Relaxed structures: Cd5S2Se2Te

The amount of Ga in Cd5S2Se2Te was varied, by putting it in place of one Cd atom (next to 2 Se and 2 Te) in cells of 20 and 10 atoms. In each cell the atoms and the lattice relaxed.

Ga substituting for Cd (next to 2 Se and 2 Te) in Cd5S2Se2Te (I-4m2), 10% Ga, relaxed in PBE (VASP):
20
Lattice="-4.353 4.4061 0 -4.3466 -4.3997 0 2.1733 2.1999 15.3125" pbc="T T T"
Cd -4.35 0.003 -0.001
S -4.35 -2.199 1.377
S -4.349 2.205 1.377
Cd -2.173 -2.2 2.78
Cd -2.177 2.203 2.794
Se -6.528 0.012 4.339
Se -2.171 -0.006 4.339
Cd -4.35 0.003 5.898
Cd 0 0 5.911
Te -4.271 2.201 7.706
Te -0.082 2.205 7.706
Cd -2.173 -2.2 9.427
Ga -2.177 2.203 9.501
Se -2.177 0.038 10.912
Se -2.176 4.368 10.912
Cd -4.35 0.003 12.525
Cd 0 0 12.52
S -4.352 2.206 13.896
S -0.001 2.2 13.896
Cd 2.173 2.2 15.31

Ga substituting for Cd (next to 2 Se and 2 Te) in Cd5S2Se2Te (I-4m2), 20% Ga, relaxed in PBE (VASP):
10
Lattice="0 -4.5668 0 -4.3045 0 0 2.1522 -2.2834 -14.7788" pbc="T T T"
S -2.152 -4.567 -13.5
Cd 0 -4.567 -12.064
Se 0 -2.283 -10.607
Cd -2.152 -2.283 -9.005
Te -2.152 -4.567 -7.285
Ga 0 -4.567 -5.493
Se 0 -2.283 -4.374
Cd -2.152 -2.283 -2.73
S -2.152 -4.567 -1.44
Cd 0 -4.567 -0.007
